Ta5WSi8 (Amm2)

Ta5WSi8 was derived from Mo3Si4 (I4/mmm) by replacing 83.3% of the Mo by Ta in an ordered pattern, then replacing Mo by W.

How was it computed?
We optimised the atoms and lattice with plane-wave r2SCAN in VASP, keeping the symmetry. For comparison we relaxed it with PBEsol (VASP) and the machine-learned potential PET-OMAD-S.

Computing times, on virtual CPUs of a shared AMD EPYC server
Method | k-points | One run
r2SCAN (VASP) | 6×6×6 | not given
r2SCAN (GPAW) | 6×6×6 | 12 min on 8 CPUs
PBEsol (VASP) | 6×6×6 | not given
TASK (VASP) | 6×6×6 | not given
PET-OMAD-S | n/a | under 1 s on 1 CPU
One run is the wall time to compute the 14-atom cell from scratch, at fixed geometry with those k-points, plus any analysis of its bands, orbitals and charges, which differs between methods.

The density of states is a broadened average over interpolated bands, and can be 20% or more from the value at the Fermi level itself. The k-mesh alone can make changes of about 3% in the density of states, so its trend here is hardly resolved.

What does the calculation predict?
Method | Formation energy (eV/atom) | Volume per atom (Å³) | Bulk modulus (GPa) | Density of states within 0.4 eV of E_F (states/eV per atom)
r2SCAN | −0.316 | 14.89 | n/a | 0.37
PBEsol | −0.433 | 14.74 | n/a | 0.40
PET-OMAD-S | −0.417 | 14.77 | 183 | n/a

It has no band gap in r2SCAN, and the states at the Fermi level are mainly Ta d.

What is known of its stability?
At 0 K, PET-OMAD-S finds no imaginary vibration in a supercell of 56 atoms.

Where are the atoms?
The crystal is orthorhombic (Amm2). Its primitive cell in extended XYZ format, in Å:
14
Lattice="3.2905 3.2905 0 3.2909 -3.2909 0 -1.6452 -1.6452 -9.6239" pbc="T T T"
Si 1.645 1.645 -6.91
Si 1.645 -1.645 -6.925
Si 3.291 0 -2.724
Si 0 0 -2.725
Si 1.645 1.645 -1.361
Si 1.645 -1.645 -1.364
Si 3.291 0 -8.275
Si 0 0 -8.278
Ta 0 0 -0.008
Ta 3.291 0 -0.015
Ta 1.645 1.645 -4.018
Ta 3.291 0 -5.567
Ta 0 0 -5.566
W 1.645 -1.645 -4.008